Relaxed structures from a DFT study of Cl on Se's site in GeAsSe (Pnna)

They can include metastable forms and reference structures, such as a clean host or a free molecule. Learned potentials proposed many of the starting structures, and made any amorphous part.

A periodic cell (As16ClGe16Se15, charge -1), relaxed in HSE06:
48
Lattice="10.1717 0 0 0 10.1885 0 0 0 11.9088" pbc="T T T"
Se 2.207 1.556 1.403
Se 7.163 1.612 1.398
As 8.015 5.832 1.422
Se 5.33 8.686 1.401
Se 0.821 8.255 1.473
As 9.807 4.217 1.615
As 4.68 4.183 1.673
As 2.957 5.956 1.691
Ge 8.53 8.335 1.694
Ge 1.321 10.089 2.843
Ge 6.321 0.019 2.943
Ge 8.686 2.512 2.982
Ge 3.553 2.547 3.071
Ge 6.427 5.106 3.137
Ge 4.038 7.652 3.092
Ge 1.239 5.103 3.229
As 8.122 9.054 4.146
As 9.713 0.726 4.324
As 4.649 0.908 4.519
As 2.95 9.321 4.527
Se 7.332 3.529 4.65
Cl 0.369 6.547 4.627
Se 2.118 3.496 4.707
Se 5.527 6.686 4.654
Se 4.665 3.509 7.213
Se 9.819 3.51 7.31
Se 2.884 6.686 7.279
Se 8.069 6.707 7.267
As 7.247 0.903 7.427
As 5.503 9.334 7.416
As 2.118 0.905 7.525
As 0.404 9.322 7.53
Ge 3.803 5.09 8.732
Ge 6.13 2.58 8.837
Ge 8.907 5.11 8.776
Ge 6.581 7.659 8.853
Ge 3.845 0.006 9.035
Ge 1.034 2.556 8.985
Ge 1.517 7.663 8.953
Ge 8.864 0.032 9.074
As 7.189 4.234 10.321
As 5.486 5.986 10.284
As 2.14 4.258 10.373
As 0.406 5.988 10.361
Se 4.727 1.621 10.501
Se 9.739 1.615 10.594
Se 2.977 8.625 10.55
Se 7.878 8.683 10.561

A periodic cell (As16ClGe16Se15, charge +1), relaxed in DD-RSH-CAM:
48
Lattice="10.1717 0 0 0 10.1885 0 0 0 11.9088" pbc="T T T"
Se 2.165 1.621 1.344
Se 7.242 1.567 1.344
Se 0.481 8.526 1.327
Se 5.537 8.534 1.331
As 9.767 4.155 1.532
As 3.012 5.934 1.527
As 8.028 5.889 1.519
As 4.727 4.18 1.582
Ge 1.295 0.005 2.812
Ge 9.046 7.695 2.801
Ge 6.369 10.157 2.825
Ge 3.594 2.533 3.009
Ge 8.654 2.515 2.993
Ge 1.329 4.97 3.04
Ge 4.09 7.619 2.974
Ge 6.365 5.08 3.186
As 4.679 0.835 4.437
As 9.78 0.85 4.409
Cl 0.333 6.575 4.391
As 2.95 9.276 4.392
As 8.067 9.26 4.426
Se 2.162 3.515 4.665
Se 7.291 3.503 4.659
Se 5.472 6.682 4.658
Se 2.878 6.704 7.245
Se 4.704 3.503 7.279
Se 9.784 3.497 7.287
Se 7.982 6.692 7.253
As 2.153 0.929 7.533
As 7.237 0.925 7.529
As 0.415 9.364 7.514
As 5.496 9.359 7.52
Ge 3.788 5.119 8.725
Ge 8.878 5.11 8.741
Ge 1.498 7.67 8.914
Ge 6.592 7.667 8.912
Ge 1.026 2.577 8.963
Ge 6.106 2.574 8.959
Ge 3.813 0.029 9.121
Ge 8.902 0.028 9.114
As 2.109 4.29 10.345
As 7.188 4.285 10.348
As 0.369 6.009 10.319
As 5.453 6.01 10.312
Se 4.695 1.626 10.611
Se 9.78 1.622 10.609
Se 2.927 8.591 10.572
Se 8.018 8.592 10.567

A periodic cell (As16ClGe16Se15, net moment 1 μB), relaxed in DD-RSH-CAM:
48
Lattice="10.1717 0 0 0 10.1885 0 0 0 11.9088" pbc="T T T"
Se 2.15 1.516 1.311
Se 7.311 1.597 1.327
Se 5.583 8.59 1.273
As 3.163 5.834 1.371
As 4.807 4.058 1.535
As 9.834 4.184 1.517
As 8.053 5.885 1.536
Se 0.468 8.386 1.457
Ge 6.363 0.026 2.789
Ge 4.135 7.567 2.842
Ge 1.303 10.12 2.827
Ge 3.538 2.514 2.969
Ge 8.752 2.533 2.969
Ge 1.364 5.222 2.989
Ge 8.998 7.632 2.968
Ge 6.396 5.004 3.143
As 2.998 9.188 4.335
As 4.646 0.819 4.389
As 9.799 0.836 4.403
As 7.999 9.334 4.412
Se 2.135 3.58 4.545
Se 7.342 3.464 4.639
Se 5.479 6.635 4.571
Cl 10.099 6.721 4.736
Se 4.691 3.506 7.31
Se 9.784 3.524 7.293
Se 2.875 6.697 7.251
Se 7.937 6.69 7.29
As 2.157 0.945 7.536
As 7.221 0.931 7.541
As 0.421 9.378 7.504
As 5.489 9.358 7.528
Ge 3.784 5.132 8.753
Ge 8.863 5.116 8.765
Ge 1.495 7.68 8.911
Ge 6.582 7.685 8.949
Ge 1.025 2.597 8.964
Ge 6.104 2.583 8.985
Ge 3.81 0.038 9.129
Ge 8.909 0.04 9.105
As 0.365 6.027 10.329
As 5.45 6.021 10.345
As 2.1 4.302 10.369
As 7.182 4.289 10.387
Se 4.695 1.621 10.633
Se 9.775 1.639 10.604
Se 2.923 8.595 10.573
Se 8.046 8.608 10.573

A periodic cell (As16ClGe16Se15, charge -1), relaxed in DD-RSH-CAM:
48
Lattice="10.1717 0 0 0 10.1885 0 0 0 11.9088" pbc="T T T"
Se 2.205 1.556 1.399
Se 7.162 1.613 1.396
As 8.015 5.833 1.413
Se 5.332 8.686 1.399
Se 0.826 8.254 1.471
As 9.809 4.217 1.61
As 4.681 4.182 1.664
As 2.954 5.957 1.683
Ge 8.535 8.334 1.696
Ge 1.322 10.09 2.844
Ge 6.323 0.019 2.943
Ge 8.684 2.513 2.982
Ge 3.549 2.55 3.069
Ge 6.427 5.105 3.136
Ge 4.041 7.65 3.091
Ge 1.237 5.109 3.23
As 8.121 9.047 4.156
As 9.711 0.724 4.331
As 4.647 0.91 4.522
As 2.951 9.316 4.534
Cl 0.365 6.547 4.629
Se 2.116 3.5 4.708
Se 7.332 3.53 4.653
Se 5.528 6.683 4.657
Se 4.664 3.511 7.21
Se 9.818 3.511 7.307
Se 2.883 6.685 7.274
Se 8.072 6.707 7.266
As 7.249 0.905 7.418
As 5.504 9.333 7.409
As 2.118 0.906 7.519
As 0.403 9.32 7.525
Ge 3.803 5.09 8.732
Ge 6.128 2.58 8.836
Ge 8.908 5.11 8.778
Ge 6.583 7.658 8.853
Ge 3.845 0.006 9.034
Ge 1.032 2.557 8.985
Ge 1.521 7.663 8.954
Ge 8.862 0.031 9.075
As 7.189 4.232 10.327
As 5.485 5.987 10.292
As 2.143 4.255 10.381
As 0.407 5.988 10.369
Se 4.726 1.621 10.502
Se 9.738 1.615 10.596
Se 2.979 8.626 10.553
Se 7.878 8.683 10.566
